Relaxed structures: SrRuO3

One point defect at a time was put into SrRuO3: Sr vacancy; Ru vacancy; H interstitial. The perfect cell has 30 atoms. Its lattice was held, and the atoms relaxed.

A neutral Sr vacancy in SrRuO3 (Cmcm), 30-atom cell, relaxed in PBE (VASP):
{"group": "Amm2", "cell": {"a": 7.483, "b": 9.747, "c": 10.183}, "sites": [["O", "2a", 0, 0, 0.266], ["O", "2b", 0.5, 0, 0.3786], ["O", "4c", 0.2086, 0, 0.9574], ["O", "4c", 0.307, 0, 0.7215], ["O", "4d", 0, 0.1625, 0.7953], ["O", "4e", 0.5, 0.1692, 0.8918], ["O", "8f", 0.21, 0.1649, 0.4465], ["O", "8f", 0.2933, 0.1705, 0.2118], ["Ru", "4c", 0.2468, 0, 0.3332], ["Ru", "8f", 0.2469, 0.1648, 0.8322], ["Sr", "2b", 0.5, 0, 0.0829], ["Sr", "4d", 0, 0.1878, 0.0847], ["Sr", "4e", 0.5, 0.1645, 0.5796]]}

A neutral Ru vacancy in SrRuO3 (Cmcm), 30-atom cell, relaxed in PBE (VASP):
{"group": "C2/m", "cell": {"a": 10.183, "b": 9.747, "c": 7.483, "beta": 90.0}, "sites": [["O", "4i", 0.0535, 0, 0.7646], ["O", "4i", 0.1183, 0.5, 0.045], ["O", "4i", 0.1189, 0.5, 0.4536], ["O", "8j", 0.0607, 0.3382, 0.7532], ["O", "8j", 0.1188, 0.1665, 0.0518], ["O", "8j", 0.1304, 0.2049, 0.4511], ["Ru", "2a", 0, 0, 0], ["Ru", "4g", 0, 0.3372, 0], ["Ru", "4h", 0, 0.3336, 0.5], ["Sr", "4i", 0.2193, 0, 0.2848], ["Sr", "8j", 0.2385, 0.1639, 0.7615]]}

A neutral H interstitial in SrRuO3 (Cmcm), 30-atom cell, relaxed in PBE (VASP):
31
Lattice="4.8737 5.0914 0 -4.8737 5.0914 0 0 0 7.4834" pbc="T T T"
Ru -0.003 0.022 0.031
Ru -1.625 5.112 0.038
Ru 1.627 5.114 0.031
O -3.244 6.322 0.389
O -0.005 6.322 0.389
O 3.249 6.367 0.434
Sr 0.062 2.643 1.86
O -1.625 4.489 1.907
O 1.651 4.539 1.913
Sr -1.625 7.628 1.924
Sr 1.562 7.734 1.86
O -0.026 9.631 1.913
H 3.249 5.921 2.325
O 3.249 6.319 3.241
O -3.24 6.283 3.438
O -0.009 6.283 3.438
Ru -4.818 5.052 3.81
Ru -1.625 5.085 3.787
Ru 1.569 5.052 3.81
O -3.238 3.847 4.138
O -0.011 3.847 4.138
O 3.249 3.861 4.137
O -0.029 0.635 5.646
O 1.654 5.727 5.646
Sr 1.633 2.539 5.657
Sr -1.625 2.6 5.704
O -1.625 5.661 5.65
Sr -0.008 7.631 5.657
O -3.263 3.894 7.161
O 0.014 3.894 7.161
O 3.249 3.901 7.19
